Crystal record: Zr2PdIrCu2In2 (P-4m2)

This crystal was modelled from Zr2PdNiCu2In2 (P-4m2) by replacing Ni by Ir.

Structure relaxed by r2SCAN in a DFT program. Relaxed separately: the hybrid HSE06.

Computing times, on virtual CPUs of a shared AMD EPYC server
Method | k-points | One run
r2SCAN | 9×9×6 | 1.8 min on 1 CPU
HSE06 | 7×7×5 | 1.7 min on 6 CPUs
HSE12s | 7×7×5 | 70 s on 6 CPUs
One run is the wall time to compute the 8-atom cell from scratch, at fixed geometry with those k-points, plus any analysis of its bands, orbitals and charges, which differs between methods.

The resistivity is only the part that phonons cause in a perfect, ordered crystal, by the Boltzmann equation with harmonic phonons and no thermal expansion. In tests, half of 74 compounds measured 1.1 to 2 times r2SCAN's value, or 1.2 to 2.1 times PBEsol's, in part from their defects. A quarter measured more, carbides often several times as much, and a few about a third less than was computed. Spin-orbit coupling is left out, and can matter with Ir: in tests with Ta, W, Re, Ir and Pt, leaving it out put the resistivity 4 to 36% low. With a mean free path under about 3 nm a real metal's resistivity begins to saturate. That is left out, and may be why PBEsol puts titanium's and vanadium's about 25% high. Vanadium's is 60% high in r2SCAN, which makes its coupling too strong. The mean over directions is the inverse of the mean conductivity, and is near a polycrystal's value. HSE06 tends to make a metal's bands too wide and its moments too large, so a GGA is often nearer to measurement.

The crystal is tetragonal (P-4m2). Its primitive cell in fractional coordinates:
a, b, c = 4.578, 4.578, 6.505 Å; α, β, γ = 90°, 90°, 90°
Ir 0 0 0
Cu 0.5 0.5 0
Cu 0 0 0.5
Zr 0 0.5 0.241
Zr 0.5 0 0.759
Pd 0.5 0.5 0.5
In 0 0.5 0.7449
In 0.5 0 0.2551

Property | Method and value
Formation energy (eV/atom) | r2SCAN gives −0.517, HSE06 gives −0.589
Volume per atom (Å³) | r2SCAN gives 17.04, HSE06 gives 17.07
Resistivity from phonons at 300 K (mean over directions), in μΩ cm | r2SCAN gives 63.6

It has no band gap in r2SCAN. It has none in HSE06 or HSE12s either.

At 0 K, r2SCAN finds no imaginary vibration in a supercell of 144 atoms, though the machine-learned potential MACE-MPA-0 finds it unstable, with imaginary vibration at the zone centre (down to 29i cm⁻¹).